Magnetic moments of Tb5Co2Pb (I4/mcm)

The starting structure is that of Tb5Pd2Bi (I4/mcm), with Pd replaced by Co, and Bi replaced by Pb.

Method
VASP relaxed the atoms and the lattice in PBE, with PBE PAW potentials (Co, Tb_3, Pb_d), a 520 eV cutoff, Gaussian smearing of 0.1 eV and 5×5×5 k-points along the computed cell's own vectors. The spins are collinear and spin–orbit coupling is left out, so no moment has an orbital part. An atom's moment is the part within a sphere round it, so the atoms' moments needn't add up to the cell's.

Computing times, on virtual CPUs of a shared server
Method | k-points | Work | Runs | Total CPU time
PBE (VASP) | 5×5×5 | 1 cell of 16 atoms, relaxed | 7 | 9.1 h
A total includes any relaxation, mostly from another method's geometry, and further runs for band edges, spin states, other properties or references, whose cells and meshes can differ.

The 4f electrons of Tb are frozen in the core, as in Tb³⁺, so no computed moment includes theirs. By Hund's rules the free ion has 9 μB, from spin and orbit together, and a crystal's field can lower that. The PBE formation energy is against the pure elements, each relaxed by the same method, and has no fitted corrections. In a test on known compounds, such values lay typically 0.05 eV per atom from measured enthalpies, and over 0.18 in one case of ten. It doesn't show whether the crystal is stable against other compounds.

Structure
The crystal is tetragonal, I4/mcm (No. 140), with a = 7.649 Å, c = 13.699 Å. These and the sites are of the conventional cell, and the computed one has 16 atoms.

Element | Site | Position | Spin moment in PBE, without the 4f electrons of Tb (μB)
Co | 8h | 0.1354, 0.3646, 0 | 0.00
Tb | 4c | 0, 0, 0 | 0.00
Tb | 16l | 0.3400, 0.1600, 0.1298 | 0.00
Pb | 4a | 0, 0, 1/4 | 0.00

Results
Net spin moment of the 16-atom cell, without the 4f electrons of Tb: PBE gives 0.00 μB
Formation energy: PBE gives −0.273 eV/atom
Volume: PBE gives 25.05 Å³ per atom

In PBE the state given has no atom with a moment of 0.1 μB or more, and no gap or one of under 0.1 eV. Its spins started with sizes of 2.5 μB on Co. The crystal was first relaxed from a start with parallel spins, and two other patterns of signs were then tried at that geometry. Both ended with much the same moments as the first. An order that wasn't tried may lie lower. The relaxation kept the symmetry of the atoms and their starting spins. Any distortions of under 0.02 Å were then averaged out.